Relaxed structures: SrCuAs

Films of SrCuAs with (11-20) faces were cut to different thicknesses. Each has the bulk's composition, and bare surfaces. The in-plane lattice was held at the bulk's, and all atoms relaxed.

The (11-20) surface of SrCuAs (P63/mmc), 4.2 Å film, relaxed in r2SCAN:
12
Lattice="8.5703 0 0 0 7.3552 0 0 0 15.1022" pbc="T T F"
As 2.143 1.31 6.514
Sr 0 3.678 6.537
Sr 4.285 3.678 6.537
As 6.428 6.046 6.514
Cu 6.428 0.982 6.748
Cu 2.143 6.373 6.748
Cu 2.143 2.695 8.354
Cu 6.428 4.66 8.354
Sr 0 0 8.565
Sr 4.285 0 8.565
As 6.428 2.368 8.588
As 2.143 4.987 8.588

The (11-20) surface of SrCuAs (P63/mmc), 4.2 Å film, relaxed in PBEsol:
12
Lattice="8.4769 0 0 0 7.2845 0 0 0 15.1022" pbc="T T F"
As 2.119 1.281 6.501
As 6.358 6.003 6.501
Sr 0 3.642 6.552
Sr 4.238 3.642 6.552
Cu 6.358 1.002 6.747
Cu 2.119 6.282 6.747
Cu 2.119 2.64 8.355
Cu 6.358 4.644 8.355
Sr 0 0 8.551
Sr 4.238 0 8.551
As 6.358 2.361 8.602
As 2.119 4.923 8.602

The (11-20) surface of SrCuAs (P63/mmc), 6.3 Å film, relaxed in r2SCAN:
18
Lattice="8.5703 0 0 0 7.3552 0 0 0 17.2045" pbc="T T F"
As 2.143 1.396 6.401
As 6.428 5.96 6.401
Sr 0 3.678 6.492
Sr 4.285 3.678 6.492
Cu 6.428 0.889 6.835
Cu 2.143 6.466 6.835
Sr 0 0 8.602
Sr 4.285 0 8.602
Cu 2.143 2.362 8.602
As 6.428 2.537 8.602
As 2.143 4.818 8.602
Cu 6.428 4.993 8.602
Cu 6.428 0.889 10.369
Cu 2.143 6.466 10.369
Sr 0 3.678 10.713
Sr 4.285 3.678 10.713
As 2.143 1.396 10.804
As 6.428 5.96 10.804

The (11-20) surface of SrCuAs (P63/mmc), 6.3 Å film, relaxed in PBEsol:
18
Lattice="8.4769 0 0 0 7.2845 0 0 0 17.2045" pbc="T T F"
As 2.119 1.373 6.407
As 6.358 5.911 6.407
Sr 0 3.642 6.509
Sr 4.238 3.642 6.509
Cu 6.358 0.905 6.839
Cu 2.119 6.379 6.839
Sr 0 0 8.602
Sr 4.238 0 8.602
Cu 2.119 2.324 8.602
As 6.358 2.535 8.602
As 2.119 4.749 8.602
Cu 6.358 4.96 8.602
Cu 6.358 0.905 10.366
Cu 2.119 6.379 10.366
Sr 0 3.642 10.695
Sr 4.238 3.642 10.695
As 2.119 1.373 10.798
As 6.358 5.911 10.798

The (11-20) surface of SrCuAs (P63/mmc), 8.4 Å film, relaxed in r2SCAN:
24
Lattice="8.5703 0 0 0 7.3552 0 0 0 19.3067" pbc="T T F"
As 2.143 1.38 6.481
Sr 0 3.678 6.484
Sr 4.285 3.678 6.484
As 6.428 5.976 6.481
Cu 6.428 0.914 6.781
Cu 2.143 6.441 6.781
As 6.428 2.488 8.54
As 2.143 4.868 8.54
Sr 0 0 8.605
Sr 4.285 0 8.605
Cu 2.143 2.428 8.632
Cu 6.428 4.927 8.632
Cu 6.428 1.25 10.674
Sr 0 3.678 10.702
Sr 4.285 3.678 10.702
Cu 2.143 6.105 10.674
As 2.143 1.19 10.767
As 6.428 6.165 10.767
Cu 2.143 2.763 12.525
Cu 6.428 4.592 12.525
Sr 0 0 12.823
Sr 4.285 0 12.823
As 6.428 2.298 12.825
As 2.143 5.057 12.825

The (11-20) surface of SrCuAs (P63/mmc), 8.4 Å film, relaxed in PBEsol:
24
Lattice="8.4769 0 0 0 7.2845 0 0 0 19.3067" pbc="T T F"
As 2.119 1.361 6.496
Sr 0 3.642 6.513
Sr 4.238 3.642 6.513
As 6.358 5.923 6.496
Cu 6.358 0.924 6.793
Cu 2.119 6.361 6.793
Sr 0 0 8.614
Sr 4.238 0 8.614
Cu 2.119 2.397 8.639
As 6.358 2.474 8.556
As 2.119 4.81 8.556
Cu 6.358 4.888 8.639
Cu 6.358 1.246 10.668
Sr 0 3.642 10.693
Sr 4.238 3.642 10.693
Cu 2.119 6.039 10.668
As 2.119 1.168 10.751
As 6.358 6.117 10.751
Cu 2.119 2.719 12.513
Cu 6.358 4.566 12.513
Sr 0 0 12.794
Sr 4.238 0 12.794
As 6.358 2.281 12.811
As 2.119 5.004 12.811
